IrPtCo2Cu2 (P3m1)

IrPtCo2Cu2 was modelled from IrCoCu (P3m1; itself made from Co by substitution) by making a 1 + 1 superlattice of Ir and Pt (0001) planes.

Method
PBEsol: plane-wave DFT (GPAW), gave the structure
PET-OMat-S: machine-learned potential, relaxed for itself
LAK: meta-GGA DFT (VASP), at the PBEsol geometry

Computing times, on virtual CPUs of a shared Intel Xeon server
Method | k-points | One run
PBEsol (GPAW) | 17×17×3 | 2.9 min on 8 CPUs
LAK (VASP) | 17×17×3 | not given
PET-OMat-S | n/a | under 1 s on 1 CPU
One run is the wall time to compute the 6-atom cell from scratch, at fixed geometry with those k-points, plus any analysis of its bands, orbitals and charges, which differs between methods.

The density of states is a broadened average over interpolated bands, and can be 20% or more from the value at the Fermi level itself. The spins were started parallel, and another order may lie lower.

Structure
data_IrPtCo2Cu2
_symmetry_space_group_name_H-M 'P3m1'
_symmetry_Int_Tables_number 156
_cell_length_a 2.626
_cell_length_b 2.626
_cell_length_c 12.539
_cell_angle_alpha 90
_cell_angle_beta 90
_cell_angle_gamma 120
loop_
_atom_site_label
_atom_site_fract_x
_atom_site_fract_y
_atom_site_fract_z
Co1 0.3333 0.6667 0.3383
Co2 0.3333 0.6667 0.8332
Cu1 0 0 0.4968
Cu2 0 0 0.9922
Pt1 0.6667 0.3333 0.1684
Ir1 0.6667 0.3333 0.6711

Stability
At 0 K, PET-OMat-S finds no imaginary vibration at the zone centre. In PBEsol it is unstable against its elements.

Properties
Property | PBEsol | PET-OMat-S | LAK
Formation energy (eV/atom) | 0.081 | 0.058 | n/a
Spin moment per atom (μB) | 0.63 | n/a | 0.82
Volume per atom (Å³) | 12.48 | 12.93 | n/a
Bulk modulus (GPa) | n/a | 191 | n/a
Density of states within 0.4 eV of E_F (states/eV per atom) | 1.02 | n/a | 0.61

It has no band gap in PBEsol.